Crystal record: Bi4P (I4/mmm)

This crystal was modelled from Bi4Sb (I4/mmm; itself made from Bi by substitution) by replacing Sb by P.

The geometry is from PBE (VASP, 450 eV cutoff) under symmetry constraints. Values from the machine-learned potential PET-OMAD-S follow a separate relaxation.

Computing times, on virtual CPUs of a shared server
Method | k-points | One run
PBE (VASP) | 9×9×9 | 2.3 min on 1 CPU
r2SCAN (VASP) | 9×9×9 | 3.4 min on 1 CPU
PET-OMAD-S | n/a | under 1 s on 1 CPU
One run is the wall time to compute the 5-atom cell from scratch, at fixed geometry with those k-points, plus any analysis of its bands, orbitals and charges, which differs between methods.

A machine-learned potential finds that this structure, once disturbed, distorts and gains at least 131 meV per atom. The density of states is a broadened average over interpolated bands, and can be 20% or more from the value at the Fermi level itself. The formation energy's elemental references include orthorhombic P. A review of the runs doubts the density of states, as the k-mesh, or the interpolation on it, may be too coarse.

The crystal is tetragonal, I4/mmm (No. 139), with a = 3.659 Å, c = 21.312 Å. Its sites are P 2a (0, 0, 0); Bi 4e (0, 0, 0.1975), 4e (0, 0, 0.4228).

At 0 K, local-orbital PBE+D3 in the program CP2K finds no imaginary vibration at the zone centre, though PET-OMAD-S finds it unstable, with imaginary vibration at the zone centre (down to 85i cm⁻¹). In PBE it is unstable against its elements.

Formation energy (eV/atom): PBE gives 0.248, PET-OMAD-S gives 0.203
Volume per atom (Å³): PBE gives 28.53, PET-OMAD-S gives 26.81
Density of states at E_F (states/eV per atom): PBE gives 0.59
Highest phonon at Γ (cm⁻¹): PET-OMAD-S gives 88

It has no band gap in PBE, and the states at the Fermi level are mainly Bi p.